Relaxed structures: Ni2B

In Ni2B, a fraction x of the B atoms was replaced by C. Every composition used one cell of 12 atoms with 4 of these sites, and the atoms and the lattice relaxed.

Ni2B (I4/mcm), relaxed in BEEF-vdW (VASP):
{"group": "I4/mcm", "cell": {"a": 4.989, "c": 4.277}, "sites": [["B", "4a", 0, 0, 0.25], ["Ni", "8h", 0.1695, 0.3305, 0.5]]}

Ni8B3C (P422), relaxed in BEEF-vdW (VASP):
{"group": "P422", "cell": {"a": 4.953, "c": 4.323}, "sites": [["B", "1b", 0, 0, 0.5], ["B", "1c", 0.5, 0.5, 0], ["B", "1d", 0.5, 0.5, 0.5], ["C", "1a", 0, 0, 0], ["Ni", "8p", 0.1698, 0.3261, 0.2485]]}

Ni8B3C (P422), relaxed in HSE06 (our DFT code):
{"group": "P422", "cell": {"a": 4.857, "c": 4.303}, "sites": [["B", "1b", 0, 0, 0.5], ["B", "1c", 0.5, 0.5, 0], ["B", "1d", 0.5, 0.5, 0.5], ["C", "1a", 0, 0, 0], ["Ni", "8p", 0.1713, 0.324, 0.248]]}

Ni4BC (I422), relaxed in r2SCAN (our DFT code):
{"group": "I422", "cell": {"a": 4.84, "c": 4.344}, "sites": [["B", "2b", 0, 0, 0.5], ["C", "2a", 0, 0, 0], ["Ni", "8j", 0.1749, 0.3251, 0.25]]}

Ni4BC (I422), relaxed in BEEF-vdW (VASP):
{"group": "I422", "cell": {"a": 4.908, "c": 4.39}, "sites": [["B", "2b", 0, 0, 0.5], ["C", "2a", 0, 0, 0], ["Ni", "8j", 0.175, 0.325, 0.25]]}

Ni4BC (I422), relaxed in HSE06 (our DFT code):
{"group": "I422", "cell": {"a": 4.809, "c": 4.373}, "sites": [["B", "2b", 0, 0, 0.5], ["C", "2a", 0, 0, 0], ["Ni", "8j", 0.1773, 0.3227, 0.25]]}

Ni8BC3 (P422), unstable to distortion according to a learned potential, relaxed in PBEsol (our DFT code):
{"group": "P422", "cell": {"a": 4.774, "c": 4.433}, "sites": [["B", "1a", 0, 0, 0], ["C", "1b", 0, 0, 0.5], ["C", "1c", 0.5, 0.5, 0], ["C", "1d", 0.5, 0.5, 0.5], ["Ni", "8p", 0.1818, 0.3233, 0.2519]]}

Ni8BC3 (P422), unstable to distortion according to a learned potential, relaxed in BEEF-vdW (VASP):
{"group": "P422", "cell": {"a": 4.85, "c": 4.511}, "sites": [["B", "1a", 0, 0, 0], ["C", "1b", 0, 0, 0.5], ["C", "1c", 0.5, 0.5, 0], ["C", "1d", 0.5, 0.5, 0.5], ["Ni", "8p", 0.1822, 0.3221, 0.2515]]}

Ni8BC3 (P422), unstable to distortion according to a learned potential, relaxed in HSE06 (our DFT code):
{"group": "P422", "cell": {"a": 4.739, "c": 4.519}, "sites": [["B", "1a", 0, 0, 0], ["C", "1b", 0, 0, 0.5], ["C", "1c", 0.5, 0.5, 0], ["C", "1d", 0.5, 0.5, 0.5], ["Ni", "8p", 0.1866, 0.3191, 0.2518]]}

Ni2C (I4/mcm), relaxed in r2SCAN (our DFT code):
{"group": "I4/mcm", "cell": {"a": 4.701, "c": 4.698}, "sites": [["C", "4a", 0, 0, 0.25], ["Ni", "8h", 0.194, 0.306, 0.5]]}

Ni2C (I4/mcm), relaxed in BEEF-vdW (VASP):
{"group": "I4/mcm", "cell": {"a": 4.794, "c": 4.643}, "sites": [["C", "4a", 0, 0, 0.25], ["Ni", "8h", 0.1875, 0.3125, 0.5]]}
